Monoclinic Ag2CuGaF6 from first principles

Ag2CuGaF6 was modelled from Ag2AuGaF6 (C2/m) by replacing Au by Cu.

Method
r2SCAN: meta-GGA DFT (our DFT code), gave the structure
HSE06: hybrid DFT (our DFT code), relaxed for itself
PBEsol: plane-wave DFT (our DFT code), relaxed for itself

Computing times, on virtual CPUs of a shared AMD EPYC server
Method | k-points | One run
r2SCAN (our DFT code) | 6×6×7 | 88 s on 1 CPU
PBEsol (our DFT code) | 6×6×7 | 50 s on 1 CPU
MGGAC (VASP) | 6×6×7 | not given
r2SCAN+SOC (our DFT code) | 6×6×7 | 1.7 min on 2 CPUs
B1WC (VASP) | 3×3×4 | not given
HSE06 (our DFT code) | 6×6×7 | 77 s on 6 CPUs
One run is the wall time to compute the 10-atom cell from scratch, at fixed geometry with those k-points, plus any analysis of its bands, orbitals and charges, which differs between methods.

Structure
The crystal is monoclinic (C2/m). Its primitive cell in POSCAR format:
Ag2CuGaF6
1.0
3.3654 -4.2751 0.078
3.3654 4.2751 0.078
-1.7462 0 4.6599
F Ga Ag Cu
6 1 2 1
Direct
0.2834 0.2834 0.6782
0.7166 0.7166 0.3218
0.8049 0.4918 0.7486
0.1951 0.5082 0.2514
0.5082 0.1951 0.2514
0.4918 0.8049 0.7486
0.5 0.5 0.5
0.8364 0.1636 0
0.1636 0.8364 0
0 0 0.5

Properties
Property | r2SCAN | HSE06 | PBEsol
Band gap (eV) | 1.56 | 2.73 | 1.15
Formation energy (eV/atom) | −1.882 | −1.808 | −1.619
Volume per atom (Å³) | 13.53 | 14.70 | 13.49
Bulk modulus (GPa) | n/a | n/a | 55
Harmonic-mean electron mass (m_e) | 0.893 | 0.765 | 0.893

In r2SCAN the gap is indirect; the valence edge is mainly Cu d and Ag d. In GPAW, PBEsol gives a band gap of 1.02 eV (while in our DFT code it gives 1.15 eV). Local-orbital LDA in the program SIESTA disagrees on the volume per atom, giving 12.46 Å³.

Stability
At 0 K, r2SCAN finds no imaginary vibration at the zone centre, though the machine-learned potential PET-MAD-S 1.6 finds a vibration that is very soft or unstable.